Relaxed structures: TaSiC2

One point defect at a time was put into TaSiC2: C vacancy (next to 1 Si and 3 Ta); Ta-on-Si antisite; Si-on-Ta antisite. The perfect cell has 32 atoms. Its lattice was held, and the atoms relaxed.

A neutral Ta-on-Si antisite in TaSiC2 (P63mc), 32-atom cell, relaxed in PBEsol (VASP):
{"group": "P3m1", "cell": {"a": 6.38, "c": 11.05}, "sites": [["C", "1a", 0, 0, 0.2367], ["C", "1b", "1/3", "2/3", 0.028], ["C", "1b", "1/3", "2/3", 0.5099], ["C", "1c", "2/3", "1/3", 0.7384], ["C", "3d", 0.1532, 0.3064, 0.7401], ["C", "3d", 0.3288, 0.1644, 0.5132], ["C", "3d", 0.3308, 0.1654, 0.0107], ["C", "3d", 0.5019, 0.0037, 0.2402], ["Si", "1b", "1/3", "2/3", 0.1953], ["Si", "3d", 0.3314, 0.1657, 0.6858], ["Si", "3d", 0.3328, 0.1664, 0.1864], ["Ta", "1a", 0, 0, 0.4318], ["Ta", "1b", "1/3", "2/3", 0.7033], ["Ta", "1c", "2/3", "1/3", 0.9336], ["Ta", "3d", 0.1737, 0.3474, 0.9336], ["Ta", "3d", 0.5018, 0.0035, 0.4337]]}
